Relaxed structures: CoGe2

In CoGe2, every Ge atom was replaced by Al or Si. Each began in the structure of CoGe2, and the atoms and the lattice relaxed within its symmetry.

CoGe2 (I4/mcm), relaxed in SG4 (VASP):
{"group": "I4/mcm", "cell": {"a": 5.689, "c": 4.999}, "sites": [["Co", "4a", 0, 0, 0.25], ["Ge", "8h", 0.1594, 0.3406, 0.5]]}

CoGe2 (I4/mcm), relaxed in HSE12 (our DFT code):
{"group": "I4/mcm", "cell": {"a": 5.681, "c": 4.946}, "sites": [["Co", "4a", 0, 0, 0.25], ["Ge", "8h", 0.1611, 0.3389, 0.5]]}

CoAl2 (P4/mmm), relaxed in LDA (VASP):
{"group": "P4/mmm", "cell": {"a": 4.041, "c": 2.612}, "sites": [["Al", "2f", 0, 0.5, 0], ["Co", "1b", 0, 0, 0.5]]}

CoAl2 (P4/mmm), relaxed in SG4 (VASP):
{"group": "P4/mmm", "cell": {"a": 4.073, "c": 2.632}, "sites": [["Al", "2f", 0, 0.5, 0], ["Co", "1b", 0, 0, 0.5]]}

CoAl2 (P4/mmm), relaxed in HSE12 (our DFT code):
{"group": "P4/mmm", "cell": {"a": 4.054, "c": 2.612}, "sites": [["Al", "2f", 0, 0.5, 0], ["Co", "1b", 0, 0, 0.5]]}

CoSi2 (I4/mcm), relaxed in LDA (VASP):
{"group": "I4/mcm", "cell": {"a": 5.406, "c": 4.787}, "sites": [["Co", "4a", 0, 0, 0.25], ["Si", "8h", 0.1588, 0.3412, 0.5]]}

CoSi2 (I4/mcm), relaxed in SG4 (VASP):
{"group": "I4/mcm", "cell": {"a": 5.43, "c": 4.795}, "sites": [["Co", "4a", 0, 0, 0.25], ["Si", "8h", 0.1584, 0.3416, 0.5]]}

CoSi2 (I4/mcm), relaxed in HSE06 (our DFT code):
{"group": "I4/mcm", "cell": {"a": 5.414, "c": 4.783}, "sites": [["Co", "4a", 0, 0, 0.25], ["Si", "8h", 0.1596, 0.3404, 0.5]]}

CoSi2 (I4/mcm), relaxed in HSE12 (our DFT code):
{"group": "I4/mcm", "cell": {"a": 5.401, "c": 4.762}, "sites": [["Co", "4a", 0, 0, 0.25], ["Si", "8h", 0.1601, 0.3399, 0.5]]}

CoSi2 (I4/mcm), held on the lattice of CoGe2, relaxed in r2SCAN (our DFT code):
{"group": "I4/mcm", "cell": {"a": 5.708, "c": 5.035}, "sites": [["Co", "4a", 0, 0, 0.25], ["Si", "8h", 0.1588, 0.3412, 0.5]]}

CoSi2 (I4/mcm), held on the lattice of CoGe2, relaxed in PBEsol (our DFT code):
{"group": "I4/mcm", "cell": {"a": 5.692, "c": 5.014}, "sites": [["Co", "4a", 0, 0, 0.25], ["Si", "8h", 0.1587, 0.3413, 0.5]]}

CoSi2 (I4/mcm), held on the lattice of CoGe2, relaxed in LDA (VASP):
{"group": "I4/mcm", "cell": {"a": 5.646, "c": 4.979}, "sites": [["Co", "4a", 0, 0, 0.25], ["Si", "8h", 0.1593, 0.3407, 0.5]]}

CoSi2 (I4/mcm), held on the lattice of CoGe2, relaxed in SG4 (VASP):
{"group": "I4/mcm", "cell": {"a": 5.689, "c": 4.999}, "sites": [["Co", "4a", 0, 0, 0.25], ["Si", "8h", 0.1588, 0.3412, 0.5]]}

CoSi2 (I4/mcm), held on the lattice of CoGe2, relaxed in HSE06 (our DFT code):
{"group": "I4/mcm", "cell": {"a": 5.695, "c": 4.973}, "sites": [["Co", "4a", 0, 0, 0.25], ["Si", "8h", 0.1604, 0.3396, 0.5]]}

CoSi2 (I4/mcm), held on the lattice of CoGe2, relaxed in HSE12 (our DFT code):
{"group": "I4/mcm", "cell": {"a": 5.68, "c": 4.947}, "sites": [["Co", "4a", 0, 0, 0.25], ["Si", "8h", 0.1611, 0.3389, 0.5]]}
